Relaxed structures: ZrTi3Si2Ge2

Biaxial strain was applied to ZrTi3Si2Ge2 in the (010) plane. Positive strain is tensile. Indices refer to the conventional cell of the ordered crystal (Pm). The atoms and the rest of the lattice relaxed, so that the only stress is the imposed one.

ZrTi3Si2Ge2 (Pm), relaxed in PBE (VASP):
{"group": "Pm", "cell": {"a": 5.165, "b": 3.697, "c": 7.299, "beta": 110.47}, "sites": [["Ge", "1a", 0.3911, 0, 0.2983], ["Ge", "1b", 0.017, 0.5, 0.2172], ["Si", "1a", 0.3569, 0, 0.7849], ["Si", "1b", 0.0343, 0.5, 0.7], ["Ti", "1a", 0.9227, 0, 0.4387], ["Ti", "1b", 0.4751, 0.5, 0.0599], ["Ti", "1b", 0.4907, 0.5, 0.5783], ["Zr", "1a", 0.9063, 0, 0.9226]]}

ZrTi3Si2Ge2 (Pm), -1.6% biaxial strain in the (010) plane, relaxed in r2SCAN (VASP):
{"group": "Pm", "cell": {"a": 5.062, "b": 3.722, "c": 7.159, "beta": 110.5}, "sites": [["Ge", "1a", 0.3895, 0, 0.2985], ["Ge", "1b", 0.019, 0.5, 0.2176], ["Si", "1a", 0.355, 0, 0.7843], ["Si", "1b", 0.0363, 0.5, 0.7002], ["Ti", "1a", 0.9223, 0, 0.4377], ["Ti", "1b", 0.4751, 0.5, 0.0609], ["Ti", "1b", 0.4898, 0.5, 0.5776], ["Zr", "1a", 0.907, 0, 0.9233]]}

ZrTi3Si2Ge2 (Pm), -1.6% biaxial strain in the (010) plane, relaxed in PBE (VASP):
{"group": "Pm", "cell": {"a": 5.082, "b": 3.741, "c": 7.182, "beta": 110.47}, "sites": [["Ge", "1a", 0.3903, 0, 0.2984], ["Ge", "1b", 0.0178, 0.5, 0.2174], ["Si", "1a", 0.3558, 0, 0.7844], ["Si", "1b", 0.0351, 0.5, 0.7001], ["Ti", "1a", 0.923, 0, 0.4383], ["Ti", "1b", 0.4747, 0.5, 0.0603], ["Ti", "1b", 0.4901, 0.5, 0.578], ["Zr", "1a", 0.9071, 0, 0.9232]]}

ZrTi3Si2Ge2 (Pm), -0.8% biaxial strain in the (010) plane, relaxed in r2SCAN (VASP):
{"group": "Pm", "cell": {"a": 5.103, "b": 3.7, "c": 7.218, "beta": 110.5}, "sites": [["Ge", "1a", 0.3899, 0, 0.2985], ["Ge", "1b", 0.0187, 0.5, 0.2175], ["Si", "1a", 0.3555, 0, 0.7845], ["Si", "1b", 0.0358, 0.5, 0.7001], ["Ti", "1a", 0.9223, 0, 0.4379], ["Ti", "1b", 0.4753, 0.5, 0.0607], ["Ti", "1b", 0.49, 0.5, 0.5778], ["Zr", "1a", 0.9066, 0, 0.923]]}

ZrTi3Si2Ge2 (Pm), -0.8% biaxial strain in the (010) plane, relaxed in PBE (VASP):
{"group": "Pm", "cell": {"a": 5.123, "b": 3.719, "c": 7.241, "beta": 110.47}, "sites": [["Ge", "1a", 0.3907, 0, 0.2983], ["Ge", "1b", 0.0174, 0.5, 0.2173], ["Si", "1a", 0.3563, 0, 0.7847], ["Si", "1b", 0.0347, 0.5, 0.7], ["Ti", "1a", 0.9228, 0, 0.4385], ["Ti", "1b", 0.4749, 0.5, 0.0601], ["Ti", "1b", 0.4904, 0.5, 0.5782], ["Zr", "1a", 0.9067, 0, 0.9229]]}

ZrTi3Si2Ge2 (Pm), +0.8% biaxial strain in the (010) plane, relaxed in r2SCAN (VASP):
{"group": "Pm", "cell": {"a": 5.185, "b": 3.659, "c": 7.334, "beta": 110.5}, "sites": [["Ge", "1a", 0.3907, 0, 0.2983], ["Ge", "1b", 0.018, 0.5, 0.2174], ["Si", "1a", 0.3567, 0, 0.785], ["Si", "1b", 0.0349, 0.5, 0.7], ["Ti", "1a", 0.9222, 0, 0.4383], ["Ti", "1b", 0.4755, 0.5, 0.0605], ["Ti", "1b", 0.4904, 0.5, 0.578], ["Zr", "1a", 0.9058, 0, 0.9225]]}

ZrTi3Si2Ge2 (Pm), +0.8% biaxial strain in the (010) plane, relaxed in PBE (VASP):
{"group": "Pm", "cell": {"a": 5.206, "b": 3.675, "c": 7.357, "beta": 110.47}, "sites": [["Ge", "1a", 0.3915, 0, 0.2983], ["Ge", "1b", 0.0165, 0.5, 0.2171], ["Si", "1a", 0.3575, 0, 0.7852], ["Si", "1b", 0.0339, 0.5, 0.6999], ["Ti", "1a", 0.9226, 0, 0.4389], ["Ti", "1b", 0.4751, 0.5, 0.0597], ["Ti", "1b", 0.491, 0.5, 0.5785], ["Zr", "1a", 0.9059, 0, 0.9223]]}

ZrTi3Si2Ge2 (Pm), +1.6% biaxial strain in the (010) plane, relaxed in r2SCAN (VASP):
{"group": "Pm", "cell": {"a": 5.226, "b": 3.639, "c": 7.392, "beta": 110.5}, "sites": [["Ge", "1a", 0.3911, 0, 0.2983], ["Ge", "1b", 0.0176, 0.5, 0.2173], ["Si", "1a", 0.3572, 0, 0.7853], ["Si", "1b", 0.0345, 0.5, 0.6999], ["Ti", "1a", 0.9223, 0, 0.4385], ["Ti", "1b", 0.4755, 0.5, 0.0604], ["Ti", "1b", 0.4906, 0.5, 0.5781], ["Zr", "1a", 0.9053, 0, 0.9223]]}

ZrTi3Si2Ge2 (Pm), +1.6% biaxial strain in the (010) plane, relaxed in PBE (VASP):
{"group": "Pm", "cell": {"a": 5.247, "b": 3.654, "c": 7.416, "beta": 110.47}, "sites": [["Ge", "1a", 0.3919, 0, 0.2982], ["Ge", "1b", 0.016, 0.5, 0.217], ["Si", "1a", 0.3581, 0, 0.7854], ["Si", "1b", 0.0335, 0.5, 0.6999], ["Ti", "1a", 0.9226, 0, 0.4391], ["Ti", "1b", 0.4751, 0.5, 0.0595], ["Ti", "1b", 0.4913, 0.5, 0.5787], ["Zr", "1a", 0.9054, 0, 0.9221]]}

ZrTi3Si2Ge2 (Pm), +1.6% biaxial strain in the (010) plane, other dimensions held, relaxed in r2SCAN (VASP):
{"group": "Pm", "cell": {"a": 5.226, "b": 3.68, "c": 7.392, "beta": 110.5}, "sites": [["Ge", "1a", 0.3913, 0, 0.2985], ["Ge", "1b", 0.0172, 0.5, 0.2169], ["Si", "1a", 0.3569, 0, 0.7852], ["Si", "1b", 0.0349, 0.5, 0.7001], ["Ti", "1a", 0.9232, 0, 0.4387], ["Ti", "1b", 0.4746, 0.5, 0.0601], ["Ti", "1b", 0.49, 0.5, 0.5782], ["Zr", "1a", 0.906, 0, 0.9224]]}

ZrTi3Si2Ge2 (Pm), +1.6% biaxial strain in the (010) plane, other dimensions held, relaxed in PBE (VASP):
{"group": "Pm", "cell": {"a": 5.247, "b": 3.697, "c": 7.416, "beta": 110.47}, "sites": [["Ge", "1a", 0.392, 0, 0.2984], ["Ge", "1b", 0.0158, 0.5, 0.2167], ["Si", "1a", 0.3578, 0, 0.7853], ["Si", "1b", 0.0338, 0.5, 0.7001], ["Ti", "1a", 0.9236, 0, 0.4393], ["Ti", "1b", 0.4743, 0.5, 0.0592], ["Ti", "1b", 0.4906, 0.5, 0.5787], ["Zr", "1a", 0.9061, 0, 0.9222]]}
